Relaxed structures: Hf3TiO8

A uniaxial stress strained Hf3TiO8 along [110]. Positive strain is tensile. Indices refer to the conventional cell of the ordered crystal (I-42m). The atoms and the rest of the lattice relaxed, so that the only stress is the imposed one.

Hf3TiO8 (I-42m), relaxed in r2SCAN (VASP):
{"group": "I-42m", "cell": {"a": 4.996, "c": 10.357}, "sites": [["Hf", "2b", 0, 0, 0.5], ["Hf", "4d", 0, 0.5, 0.25], ["O", "8i", 0.2092, 0.2092, 0.6569], ["O", "8i", 0.2252, 0.2252, 0.9078], ["Ti", "2a", 0, 0, 0]]}

Hf3TiO8 (I-42m), -2.4% uniaxial strain along [110], relaxed in r2SCAN (VASP):
{"group": "Fmm2", "cell": {"a": 6.896, "b": 7.231, "c": 10.364}, "sites": [["Hf", "4a", 0, 0, 0.7472], ["Hf", "8b", 0.25, 0.25, 0.497], ["O", "8c", 0, 0.1998, 0.5915], ["O", "8c", 0, 0.235, 0.3423], ["O", "8d", 0.2158, 0, 0.1585], ["O", "8d", 0.2214, 0, 0.9056], ["Ti", "4a", 0, 0, 0.2629]]}

Hf3TiO8 (I-42m), -2.4% uniaxial strain along [110], relaxed in PBE (VASP):
{"group": "Fmm2", "cell": {"a": 6.949, "b": 7.281, "c": 10.478}, "sites": [["Hf", "4a", 0, 0, 0.7474], ["Hf", "8b", 0.25, 0.25, 0.4966], ["O", "8c", 0, 0.1998, 0.5907], ["O", "8c", 0, 0.2335, 0.3415], ["O", "8d", 0.2165, 0, 0.1599], ["O", "8d", 0.218, 0, 0.9068], ["Ti", "4a", 0, 0, 0.2615]]}

Hf3TiO8 (I-42m), -1.2% uniaxial strain along [110], relaxed in r2SCAN (VASP):
{"group": "Fmm2", "cell": {"a": 6.981, "b": 7.156, "c": 10.355}, "sites": [["Hf", "4a", 0, 0, 0.7484], ["Hf", "8b", 0.25, 0.25, 0.4985], ["O", "8c", 0, 0.2032, 0.5921], ["O", "8c", 0, 0.231, 0.3424], ["O", "8d", 0.2161, 0, 0.906], ["O", "8d", 0.2196, 0, 0.1581], ["Ti", "4a", 0, 0, 0.2575]]}

Hf3TiO8 (I-42m), -1.2% uniaxial strain along [110], relaxed in PBE (VASP):
{"group": "Fmm2", "cell": {"a": 7.034, "b": 7.206, "c": 10.467}, "sites": [["Hf", "4a", 0, 0, 0.7486], ["Hf", "8b", 0.25, 0.25, 0.4983], ["O", "8c", 0, 0.2029, 0.5913], ["O", "8c", 0, 0.2296, 0.3415], ["O", "8d", 0.2132, 0, 0.9072], ["O", "8d", 0.2201, 0, 0.1593], ["Ti", "4a", 0, 0, 0.2564]]}

Hf3TiO8 (I-42m), +1.2% uniaxial strain along [110], relaxed in r2SCAN (VASP):
{"group": "Fmm2", "cell": {"a": 6.974, "b": 7.15, "c": 10.36}, "sites": [["Hf", "4a", 0, 0, 0.2484], ["Hf", "8b", 0.25, 0.25, 0.4985], ["O", "8c", 0, 0.2033, 0.0922], ["O", "8c", 0, 0.2311, 0.8424], ["O", "8d", 0.2163, 0, 0.4059], ["O", "8d", 0.2195, 0, 0.6581], ["Ti", "4a", 0, 0, 0.7576]]}

Hf3TiO8 (I-42m), +1.2% uniaxial strain along [110], relaxed in PBE (VASP):
{"group": "Fmm2", "cell": {"a": 7.033, "b": 7.205, "c": 10.467}, "sites": [["Hf", "4a", 0, 0, 0.2486], ["Hf", "8b", 0.25, 0.25, 0.4983], ["O", "8c", 0, 0.2029, 0.0913], ["O", "8c", 0, 0.2296, 0.8415], ["O", "8d", 0.2132, 0, 0.4072], ["O", "8d", 0.22, 0, 0.6593], ["Ti", "4a", 0, 0, 0.7564]]}

Hf3TiO8 (I-42m), +2.4% uniaxial strain along [110], relaxed in r2SCAN (VASP):
{"group": "Fmm2", "cell": {"a": 6.901, "b": 7.235, "c": 10.359}, "sites": [["Hf", "4a", 0, 0, 0.2472], ["Hf", "8b", 0.25, 0.25, 0.497], ["O", "8c", 0, 0.1998, 0.0915], ["O", "8c", 0, 0.235, 0.8423], ["O", "8d", 0.2158, 0, 0.6585], ["O", "8d", 0.2213, 0, 0.4056], ["Ti", "4a", 0, 0, 0.7628]]}

Hf3TiO8 (I-42m), +2.4% uniaxial strain along [110], relaxed in PBE (VASP):
{"group": "Fmm2", "cell": {"a": 6.96, "b": 7.291, "c": 10.468}, "sites": [["Hf", "4a", 0, 0, 0.2474], ["Hf", "8b", 0.25, 0.25, 0.4966], ["O", "8c", 0, 0.1996, 0.0907], ["O", "8c", 0, 0.2333, 0.8415], ["O", "8d", 0.2165, 0, 0.6599], ["O", "8d", 0.2177, 0, 0.4069], ["Ti", "4a", 0, 0, 0.7614]]}

Hf3TiO8 (I-42m), +2.4% uniaxial strain along [110], other dimensions held, relaxed in r2SCAN (VASP):
{"group": "Fmm2", "cell": {"a": 7.065, "b": 7.235, "c": 10.356}, "sites": [["Hf", "4a", 0, 0, 0.2485], ["Hf", "8b", 0.25, 0.25, 0.4984], ["O", "8c", 0, 0.202, 0.0909], ["O", "8c", 0, 0.2299, 0.8414], ["O", "8d", 0.2133, 0, 0.4073], ["O", "8d", 0.2197, 0, 0.6593], ["Ti", "4a", 0, 0, 0.7568]]}

Hf3TiO8 (I-42m), +2.4% uniaxial strain along [110], other dimensions held, relaxed in PBE (VASP):
{"group": "Fmm2", "cell": {"a": 7.12, "b": 7.291, "c": 10.465}, "sites": [["Hf", "4a", 0, 0, 0.2486], ["Hf", "8b", 0.25, 0.25, 0.4981], ["O", "8c", 0, 0.2015, 0.0901], ["O", "8c", 0, 0.2287, 0.8405], ["O", "8d", 0.2107, 0, 0.4085], ["O", "8d", 0.2201, 0, 0.6605], ["Ti", "4a", 0, 0, 0.7559]]}
